Relaxed structures: ScNbO4

In ScNbO4, one Nb atom in 8 was replaced by Ge, Sb or Ta. All runs used one cell of 48 atoms, in which the atoms and the lattice relaxed.

ScNbO4 (Pnc2), relaxed in B3LYP:
{"group": "Pnc2", "cell": {"a": 5.144, "b": 4.818, "c": 5.771}, "sites": [["Nb", "2b", 0.5, 0, 0.6384], ["O", "4c", 0.1883, 0.7099, 0.2146], ["O", "4c", 0.3398, 0.2394, 0.941], ["Sc", "2a", 0, 0, 0.9983]]}

Ge substituting for Nb in ScNbO4 (Pnc2), 1 in 8, spin-polarized, relaxed in r2SCAN:
{"group": "C2", "cell": {"a": 13.977, "b": 11.336, "c": 9.618, "beta": 133.25}, "sites": [["Ge", "2a", 0, 0.4309, 0], ["Nb", "2a", 0, 0.9356, 0], ["Nb", "2b", 0, 0.4328, 0.5], ["Nb", "2b", 0, 0.9285, 0.5], ["Nb", "4c", 0.0006, 0.6789, 0.2452], ["Nb", "4c", 0.0023, 0.1833, 0.7522], ["O", "4c", 0.0755, 0.53, 0.9483], ["O", "4c", 0.079, 0.2858, 0.958], ["O", "4c", 0.0798, 0.0298, 0.4499], ["O", "4c", 0.0808, 0.7835, 0.961], ["O", "4c", 0.0828, 0.2824, 0.4621], ["O", "4c", 0.0837, 0.7792, 0.4624], ["O", "4c", 0.0844, 0.532, 0.4555], ["O", "4c", 0.0846, 0.0336, 0.9541], ["O", "4c", 0.1513, 0.3961, 0.2488], ["O", "4c", 0.1543, 0.1414, 0.2985], ["O", "4c", 0.1544, 0.3907, 0.7613], ["O", "4c", 0.1549, 0.6397, 0.8018], ["O", "4c", 0.155, 0.8927, 0.261], ["O", "4c", 0.1568, 0.1408, 0.7999], ["O", "4c", 0.157, 0.8886, 0.762], ["O", "4c", 0.1602, 0.6415, 0.3045], ["Sc", "4c", 0.2437, 0.4969, 0.9992], ["Sc", "4c", 0.2493, 0.2455, 0.2475], ["Sc", "4c", 0.2493, 0.998, 0.5007], ["Sc", "4c", 0.2498, 0.7497, 0.2488]]}

Ge substituting for Nb in ScNbO4 (Pnc2), 1 in 8, spin-polarized, relaxed in PBEsol:
{"group": "C2", "cell": {"a": 13.938, "b": 11.274, "c": 9.596, "beta": 133.33}, "sites": [["Ge", "2a", 0, 0.4297, 0], ["Nb", "2a", 0, 0.9352, 0], ["Nb", "2b", 0, 0.4323, 0.5], ["Nb", "2b", 0, 0.9281, 0.5], ["Nb", "4c", 0.0001, 0.6783, 0.2448], ["Nb", "4c", 0.0019, 0.1828, 0.7517], ["O", "4c", 0.0757, 0.5315, 0.9476], ["O", "4c", 0.0795, 0.2861, 0.9585], ["O", "4c", 0.0799, 0.0304, 0.4498], ["O", "4c", 0.0806, 0.7846, 0.9611], ["O", "4c", 0.0826, 0.2827, 0.463], ["O", "4c", 0.0838, 0.7797, 0.4629], ["O", "4c", 0.0844, 0.5323, 0.4551], ["O", "4c", 0.0844, 0.0341, 0.9534], ["O", "4c", 0.1525, 0.3959, 0.2507], ["O", "4c", 0.1547, 0.141, 0.2991], ["O", "4c", 0.1551, 0.3906, 0.7622], ["O", "4c", 0.1556, 0.6398, 0.8022], ["O", "4c", 0.1557, 0.8926, 0.2616], ["O", "4c", 0.1568, 0.8883, 0.7627], ["O", "4c", 0.1572, 0.1405, 0.8001], ["O", "4c", 0.1606, 0.6415, 0.3049], ["Sc", "4c", 0.2441, 0.4967, 0.9996], ["Sc", "4c", 0.2492, 0.246, 0.248], ["Sc", "4c", 0.2496, 0.7493, 0.2484], ["Sc", "4c", 0.25, 0.4969, 0.4976]]}

Ge substituting for Nb in ScNbO4 (Pnc2), 1 in 8, spin-polarized, relaxed in r2SCAN+rVV10:
{"group": "C2", "cell": {"a": 13.943, "b": 11.279, "c": 9.6, "beta": 133.26}, "sites": [["Ge", "2a", 0, 0.4295, 0], ["Nb", "2a", 0, 0.936, 0], ["Nb", "2b", 0, 0.4334, 0.5], ["Nb", "2b", 0, 0.9286, 0.5], ["Nb", "4c", 0.0008, 0.679, 0.2449], ["Nb", "4c", 0.0025, 0.1836, 0.7523], ["O", "4c", 0.0753, 0.5303, 0.9486], ["O", "4c", 0.0792, 0.287, 0.9586], ["O", "4c", 0.0799, 0.031, 0.4502], ["O", "4c", 0.0814, 0.7844, 0.9614], ["O", "4c", 0.0833, 0.2834, 0.4623], ["O", "4c", 0.0842, 0.78, 0.4626], ["O", "4c", 0.0854, 0.533, 0.4568], ["O", "4c", 0.0855, 0.0344, 0.955], ["O", "4c", 0.152, 0.3956, 0.25], ["O", "4c", 0.1536, 0.1408, 0.2973], ["O", "4c", 0.154, 0.3901, 0.7614], ["O", "4c", 0.1544, 0.639, 0.8011], ["O", "4c", 0.1547, 0.8922, 0.261], ["O", "4c", 0.1568, 0.888, 0.7622], ["O", "4c", 0.157, 0.1403, 0.7997], ["O", "4c", 0.1604, 0.641, 0.3043], ["Sc", "4c", 0.2435, 0.496, 0.9993], ["Sc", "4c", 0.249, 0.9971, 0.5006], ["Sc", "4c", 0.2497, 0.2446, 0.2481], ["Sc", "4c", 0.2498, 0.7492, 0.2489]]}

Ge substituting for Nb in ScNbO4 (Pnc2), 1 in 8, spin-polarized, relaxed in B3LYP:
{"group": "C2", "cell": {"a": 14.064, "b": 11.56, "c": 9.658, "beta": 133.35}, "sites": [["Ge", "2a", 0, 0.4504, 0], ["Nb", "2a", 0, 0.9323, 0], ["Nb", "2b", 0, 0.4302, 0.5], ["Nb", "2b", 0, 0.928, 0.5], ["Nb", "4c", 0.0003, 0.6808, 0.7518], ["Nb", "4c", 0.0017, 0.1796, 0.7493], ["O", "4c", 0.0795, 0.7815, 0.9591], ["O", "4c", 0.0797, 0.534, 0.9504], ["O", "4c", 0.0806, 0.5295, 0.4514], ["O", "4c", 0.0809, 0.0256, 0.4506], ["O", "4c", 0.0812, 0.029, 0.95], ["O", "4c", 0.0814, 0.2799, 0.462], ["O", "4c", 0.083, 0.7781, 0.4634], ["O", "4c", 0.0835, 0.2753, 0.9548], ["O", "4c", 0.1432, 0.3983, 0.2372], ["O", "4c", 0.156, 0.3919, 0.7615], ["O", "4c", 0.156, 0.1394, 0.7964], ["O", "4c", 0.1565, 0.8933, 0.2619], ["O", "4c", 0.1565, 0.6419, 0.8032], ["O", "4c", 0.1569, 0.642, 0.3019], ["O", "4c", 0.1571, 0.143, 0.3023], ["O", "4c", 0.158, 0.8901, 0.7618], ["Sc", "4c", 0.2469, 0.248, 0.2425], ["Sc", "4c", 0.247, 0.4988, 0.0003], ["Sc", "4c", 0.2499, 0.7506, 0.2491], ["Sc", "4c", 0.25, 0.503, 0.5028]]}

Sb substituting for Nb in ScNbO4 (Pnc2), 1 in 8, relaxed in r2SCAN:
{"group": "C2", "cell": {"a": 14.034, "b": 11.377, "c": 9.617, "beta": 133.18}, "sites": [["Nb", "2a", 0, 0.934, 0], ["Nb", "2b", 0, 0.4331, 0.5], ["Nb", "2b", 0, 0.93, 0.5], ["Nb", "4c", 0.0001, 0.6796, 0.7548], ["Nb", "4c", 0.0004, 0.1813, 0.2521], ["O", "4c", 0.0797, 0.032, 0.4493], ["O", "4c", 0.0799, 0.5318, 0.9493], ["O", "4c", 0.0808, 0.7804, 0.4598], ["O", "4c", 0.0811, 0.2844, 0.9629], ["O", "4c", 0.0813, 0.783, 0.9616], ["O", "4c", 0.0816, 0.2812, 0.4619], ["O", "4c", 0.0826, 0.033, 0.9522], ["O", "4c", 0.0835, 0.532, 0.4547], ["O", "4c", 0.1543, 0.1417, 0.2982], ["O", "4c", 0.1546, 0.3913, 0.7608], ["O", "4c", 0.1551, 0.8923, 0.2605], ["O", "4c", 0.1551, 0.6406, 0.8009], ["O", "4c", 0.1553, 0.8906, 0.7607], ["O", "4c", 0.1557, 0.1423, 0.8005], ["O", "4c", 0.1577, 0.6421, 0.3019], ["O", "4c", 0.1584, 0.3925, 0.265], ["Sb", "2a", 0, 0.4211, 0], ["Sc", "4c", 0.2455, 0.7465, 0.7445], ["Sc", "4c", 0.248, 0.498, 0.0001], ["Sc", "4c", 0.2493, 0.9988, 0.4997], ["Sc", "4c", 0.2495, 0.7499, 0.2487]]}

Sb substituting for Nb in ScNbO4 (Pnc2), 1 in 8, relaxed in PBEsol:
{"group": "C2", "cell": {"a": 13.993, "b": 11.329, "c": 9.591, "beta": 133.21}, "sites": [["Nb", "2a", 0, 0.9333, 0], ["Nb", "2b", 0, 0.4324, 0.5], ["Nb", "2b", 0, 0.9294, 0.5], ["Nb", "4c", 0.0002, 0.6791, 0.7548], ["Nb", "4c", 0.0005, 0.1805, 0.2524], ["O", "4c", 0.0796, 0.0322, 0.4487], ["O", "4c", 0.0805, 0.5329, 0.9491], ["O", "4c", 0.0806, 0.7808, 0.4602], ["O", "4c", 0.0811, 0.7837, 0.9618], ["O", "4c", 0.0815, 0.2816, 0.4625], ["O", "4c", 0.0821, 0.284, 0.9634], ["O", "4c", 0.0823, 0.0333, 0.9514], ["O", "4c", 0.0833, 0.5325, 0.4541], ["O", "4c", 0.1549, 0.1418, 0.2987], ["O", "4c", 0.1552, 0.3913, 0.7614], ["O", "4c", 0.1556, 0.8922, 0.261], ["O", "4c", 0.1557, 0.6406, 0.8014], ["O", "4c", 0.1557, 0.8905, 0.7613], ["O", "4c", 0.1561, 0.1421, 0.8006], ["O", "4c", 0.1578, 0.642, 0.3019], ["O", "4c", 0.1595, 0.3922, 0.2668], ["Sb", "2a", 0, 0.4212, 0], ["Sc", "4c", 0.2452, 0.7462, 0.7442], ["Sc", "4c", 0.2486, 0.4978, 0.0004], ["Sc", "4c", 0.2492, 0.9989, 0.4992], ["Sc", "4c", 0.2494, 0.7499, 0.2485]]}

Sb substituting for Nb in ScNbO4 (Pnc2), 1 in 8, relaxed in r2SCAN+rVV10:
{"group": "C2", "cell": {"a": 14.003, "b": 11.324, "c": 9.606, "beta": 133.23}, "sites": [["Nb", "2a", 0, 0.9345, 0], ["Nb", "2b", 0, 0.4335, 0.5], ["Nb", "2b", 0, 0.9302, 0.5], ["Nb", "4c", 0, 0.68, 0.7547], ["Nb", "4c", 0.0004, 0.1816, 0.2522], ["O", "4c", 0.0802, 0.0328, 0.45], ["O", "4c", 0.0803, 0.5326, 0.9501], ["O", "4c", 0.0815, 0.7814, 0.4602], ["O", "4c", 0.0818, 0.784, 0.9619], ["O", "4c", 0.0819, 0.285, 0.9634], ["O", "4c", 0.0823, 0.2822, 0.4624], ["O", "4c", 0.0834, 0.0339, 0.9532], ["O", "4c", 0.0842, 0.533, 0.4556], ["O", "4c", 0.1539, 0.141, 0.2973], ["O", "4c", 0.1543, 0.3907, 0.761], ["O", "4c", 0.1548, 0.8917, 0.2606], ["O", "4c", 0.1548, 0.64, 0.8003], ["O", "4c", 0.1551, 0.89, 0.7609], ["O", "4c", 0.1556, 0.1416, 0.7999], ["O", "4c", 0.1576, 0.6415, 0.3016], ["O", "4c", 0.1582, 0.3918, 0.2653], ["Sb", "2a", 0, 0.4214, 0], ["Sc", "4c", 0.2456, 0.7455, 0.7446], ["Sc", "4c", 0.248, 0.4971, 0.0002], ["Sc", "4c", 0.2492, 0.9979, 0.4996], ["Sc", "4c", 0.2494, 0.7491, 0.2487]]}

Sb substituting for Nb in ScNbO4 (Pnc2), 1 in 8, relaxed in B3LYP:
{"group": "C2", "cell": {"a": 14.104, "b": 11.506, "c": 9.631, "beta": 133.02}, "sites": [["Nb", "2a", 0, 0.9325, 0], ["Nb", "2b", 0, 0.4317, 0.5], ["Nb", "2b", 0, 0.9291, 0.5], ["Nb", "4c", 0.0004, 0.6785, 0.7547], ["Nb", "4c", 0.0005, 0.1801, 0.2519], ["O", "4c", 0.0787, 0.0299, 0.4481], ["O", "4c", 0.0795, 0.5304, 0.9479], ["O", "4c", 0.0796, 0.2826, 0.9613], ["O", "4c", 0.0796, 0.7784, 0.459], ["O", "4c", 0.08, 0.7808, 0.9606], ["O", "4c", 0.0803, 0.2791, 0.4606], ["O", "4c", 0.0807, 0.0309, 0.9504], ["O", "4c", 0.0818, 0.5298, 0.4525], ["O", "4c", 0.155, 0.1432, 0.2999], ["O", "4c", 0.1551, 0.3925, 0.7603], ["O", "4c", 0.1555, 0.8921, 0.7602], ["O", "4c", 0.1555, 0.8936, 0.2602], ["O", "4c", 0.1557, 0.1437, 0.8015], ["O", "4c", 0.1558, 0.6422, 0.8019], ["O", "4c", 0.1573, 0.6434, 0.3022], ["O", "4c", 0.1585, 0.3939, 0.2644], ["Sb", "2a", 0, 0.4212, 0], ["Sc", "4c", 0.2457, 0.7488, 0.7449], ["Sc", "4c", 0.2482, 0.5002, 0], ["Sc", "4c", 0.2495, 0.001, 0.4998], ["Sc", "4c", 0.2495, 0.7518, 0.2489]]}

Ta substituting for Nb in ScNbO4 (Pnc2), 1 in 8, relaxed in r2SCAN+rVV10:
{"group": "C2", "cell": {"a": 13.994, "b": 11.352, "c": 9.607, "beta": 133.3}, "sites": [["Nb", "2a", 0, 0.9327, 0], ["Nb", "2b", 0, 0.4324, 0.5], ["Nb", "2b", 0, 0.9317, 0.5], ["Nb", "4c", 0, 0.182, 0.2504], ["Nb", "4c", 0, 0.6817, 0.751], ["O", "4c", 0.0809, 0.532, 0.9513], ["O", "4c", 0.0814, 0.0326, 0.4514], ["O", "4c", 0.0815, 0.283, 0.9625], ["O", "4c", 0.0816, 0.7821, 0.4613], ["O", "4c", 0.082, 0.2823, 0.4619], ["O", "4c", 0.082, 0.7826, 0.962], ["O", "4c", 0.0825, 0.0327, 0.9524], ["O", "4c", 0.0825, 0.5324, 0.4528], ["O", "4c", 0.1548, 0.1406, 0.2983], ["O", "4c", 0.155, 0.3907, 0.7614], ["O", "4c", 0.1551, 0.891, 0.2611], ["O", "4c", 0.1552, 0.6407, 0.7992], ["O", "4c", 0.1555, 0.8908, 0.7615], ["O", "4c", 0.1556, 0.1411, 0.7997], ["O", "4c", 0.1561, 0.641, 0.3002], ["O", "4c", 0.1566, 0.3907, 0.2634], ["Sc", "4c", 0.2491, 0.7476, 0.7484], ["Sc", "4c", 0.2492, 0.4979, 0.9997], ["Sc", "4c", 0.2497, 0.9976, 0.4999], ["Sc", "4c", 0.2498, 0.7482, 0.2498], ["Ta", "2a", 0, 0.4289, 0]]}
